CSn2N4 (Pm)

CSn2N4 was modelled from GeSi2N4 (Pm; itself made from Si3N4 by substitution) by replacing Si by Sn, then replacing Ge by C.

Method
The DFT code relaxed the cell in PBEsol, with the DFT code's soft PAW datasets, plane waves to 420 eV, Gaussian smearing of 0.02 eV. That geometry also served for the hybrid HSE06 and r2SCAN. A copy was also relaxed with the machine-learned potential PET-MAD-S 1.6.

Computing times, on virtual CPUs of a shared Intel Xeon (Granite Rapids) server
Method | k-points | One run
PBEsol | 4×8×4 | 1.9 min on 1 CPU
r2SCAN | 4×8×4 | 76 s on 1 CPU
HSE06 | 2×4×2 | 5 min on 1 CPU
PET-MAD-S 1.6 | n/a | under 1 s on 1 CPU
One run is the wall time to compute the 14-atom cell from scratch, at fixed geometry with those k-points, plus any analysis of its bands, orbitals and charges, which differs between methods.

A machine-learned potential finds that this structure, once disturbed, distorts and gains at least 391 meV per atom. The formation energy's elemental references include diamond-cubic C.

Structure
The crystal is monoclinic (Pm). Its primitive cell in POSCAR format:
CSn2N4
1.0
3.4284 0 -6.8596
0 -3.2308 0
-7.7007 0 -0.4865
N Sn C
8 4 2
Direct
0.3457 0 0.7226
0.6899 0.5 0.3417
0.2554 0 0.9879
0.0732 0.5 0.6895
0.37 0.5 0.3879
0.668 0 0.7323
0.5822 0.5 0.949
0.998 0 0.1987
0.771 0.5 0.6239
0.4155 0.5 0.1385
0.24 0 0.4331
0.8383 0.5 0.1776
0.2115 0 0.8022
0.5413 0 0.8152

C has 4 N at 1.34 to 1.94 Å.

Stability
At 0 K, PET-MAD-S 1.6 finds it unstable, with imaginary vibration at the zone centre (down to 681i cm⁻¹). In PBEsol it is unstable against its elements.

Properties
Property | Method and value
Band gap (eV) | PBEsol gives 0.19, HSE06 gives 0.99, r2SCAN gives 0.34
Formation energy (eV/atom) | PBEsol gives 0.642, PET-MAD-S 1.6 gives 0.666
Volume per atom (Å³) | PBEsol gives 12.58, PET-MAD-S 1.6 gives 12.75
Harmonic-mean electron mass (m_e) | r2SCAN gives 0.180